Computed properties of NaHgBiF6 (P3)

The starting structure is a calculated one, made by putting other elements into a structure from the Materials Project or the Crystallography Open Database and relaxing it with the learned potential PET-OMat.

We optimised the atoms and lattice with plane-wave PBEsol in our DFT code, keeping the symmetry. We then ran G0W0@HSE06 (VASP) on the result. For comparison we relaxed it with the machine-learned potential SevenNet-l3i5 and r2SCAN (our DFT code).

Computing times, on virtual CPUs of a shared AMD EPYC server
Method | k-points | One run
PBEsol (our DFT code) | 5×5×7 | 26 s on 1 CPU
r2SCAN (our DFT code) | 5×5×7 | 29 s on 1 CPU
HSE06 (VASP) | 3×3×4 | not given
DD-RSH-CAM (our DFT code) | 3×3×4 | 66 s on 1 CPU
G0W0@HSE06 (VASP) | 2×2×3 | not given
evGW@r2SCAN (VASP) | 2×2×3 | not given
RPA@r2SCAN (VASP) | n/a | not given
G0W0+BSE (VASP) | 5×5×7 | not given
SevenNet-l3i5 | n/a | under 1 s on 1 CPU
One run is the wall time to compute the 9-atom cell from scratch, at fixed geometry with those k-points, plus any analysis of its bands, orbitals and charges, which differs between methods. One run of DD-RSH-CAM (our DFT code) leaves out the run for its permittivity. The time of a method with +BSE in its name includes its semilocal bands and screening, but not the run whose gap it borrows. The RPA's time for a cell covers about twenty starts of its program, on the primitive cell and several k-meshes, which count as one run.

The G0W0@HSE06 k-mesh misses a band edge, which was reached by a step of 0.17 eV along the PBEsol bands. Spin-orbit coupling is left out of the properties listed below, though the crystal holds Bi and Hg.

Trigonal, P3 (No. 143), with a = 6.071 Å, c = 3.676 Å
F 3d (0.0868, 0.3935, 0.806), 3d (0.3782, 0.3040, 0.301)
Na 1a (0, 0, 0.011)
Hg 1c (2/3, 1/3, 0.797)
Bi 1b (1/3, 2/3, 0.314)

Na has 6 F at 2.30 to 2.36 Å.

Property | PBEsol | G0W0@HSE06 | SevenNet-l3i5 | r2SCAN
Band gap (eV) | 3.11 | 6.14 | n/a | 3.62
Formation energy (eV/atom) | −2.187 | n/a | −2.221 | −2.387
Volume per atom (Å³) | 13.04 | n/a | 13.70 | 13.03
Mean static permittivity | 21.6 | n/a | n/a | 24.5
Bulk modulus (GPa) | 82 | n/a | 70 | 86
Harmonic-mean electron mass (m_e) | 2.460 | n/a | n/a | 2.288

In PBEsol the gap is indirect; the valence edge is mainly F p and Bi s; the conduction edge is mainly Hg s and F p. evGW@r2SCAN tends to overestimate gaps. The self-consistent evGW@r2SCAN in the program VASP gives a band gap of 6.50 eV. Excitons were added by the Bethe-Salpeter equation (G0W0+BSE, in VASP), on r2SCAN bands moved rigidly to the gap of G0W0@HSE06. In tests, such excitons' binding energies lay 10 to 90% above those of published calculations. The ions are held still. In a polar crystal their screening weakens the real binding, at times severalfold if it is well under 1 eV. The equation's k-mesh and limited bands can put its refractive index 5% off, or 10% near the absorption edge. Too narrow a borrowed gap puts the excitons too low by as much, and an index too high. In G0W0+BSE, the lowest direct exciton's binding energy is 1.55 eV, the lowest bright exciton's energy is 5.55 eV and the mean refractive index at 589 nm is 1.75. The binding energy counts from the smallest direct gap, and that exciton is dark or weak.

At 0 K, PBEsol finds no imaginary vibration at the zone centre. The RPA's numerical error is about 5 meV per atom in a crystal with a clear gap and 15 in one without, or at times three times that, so it doesn't resolve smaller differences. In RPA@r2SCAN (VASP), at the PBEsol geometry and so with some strain energy, this crystal's formation energy from the elements is −2.282 eV/atom.